Crystal record: YGa2Sc9N12 (C2/m)

This crystal was derived from YSc3N4 (Cmmm; itself made from ScN by substitution) by replacing 66.7% of the Y by Ga in an ordered pattern.

Method
We optimised the atoms and lattice with plane-wave PBE in VASP, keeping the symmetry. For comparison we relaxed it with the machine-learned potential MACE-MPA-0+D3(BJ).

Computing times, on virtual CPUs of a shared server
Method | k-points | One run
PBE (VASP) | 4×4×3 | 3.7 min on 8 CPUs
MACE-MPA-0+D3(BJ) | n/a | 1.1 s on 1 CPU
One run is the wall time to compute the 24-atom cell from scratch, at fixed geometry with those k-points, plus any analysis of its bands, orbitals and charges, which differs between methods.

Structure
Monoclinic, C2/m (No. 12), with a = 9.039 Å, b = 9.091 Å, c = 7.134 Å, β = 108.5°
N 8j (0.333, 0.249, 0.334), 4g (0, 0.244, 0), 4i (0.757, 0, 0.002), 4i (0.585, 0, 0.344), 4i (0.080, 0, 0.341)
Sc 2a (0, 0, 0), 4i (0.332, 0, 0.337), 4e (1/4, 1/4, 0), 8j (0.084, 0.247, 0.338)
Ga 4i (0.163, 0, 0.665)
Y 2b (0, 1/2, 0)

Y has 6 N at 2.32 to 2.33 Å; Sc has 6 N at 2.16 to 2.31 Å; Ga has 6 N at 2.19 to 2.29 Å.

Properties
Property | PBE | MACE-MPA-0+D3(BJ)
Band gap (eV) | 0.42 | n/a
Formation energy (eV/atom) | −1.523 | −1.729
Volume per atom (Å³) | 11.59 | 11.21
Bulk modulus (GPa) | n/a | 208
Harmonic-mean hole mass (m_e) | 0.35 | n/a

In PBE the gap is direct in this ordered cell; the valence edge is mainly N p; the conduction edge is mainly Sc d.

Stability
At 0 K, MACE-MPA-0+D3(BJ) finds no imaginary vibration at the zone centre. Its PBE energy of mixing from YSc3N4 and GaSc3N4 in the Cmmm structure is +12 meV/atom.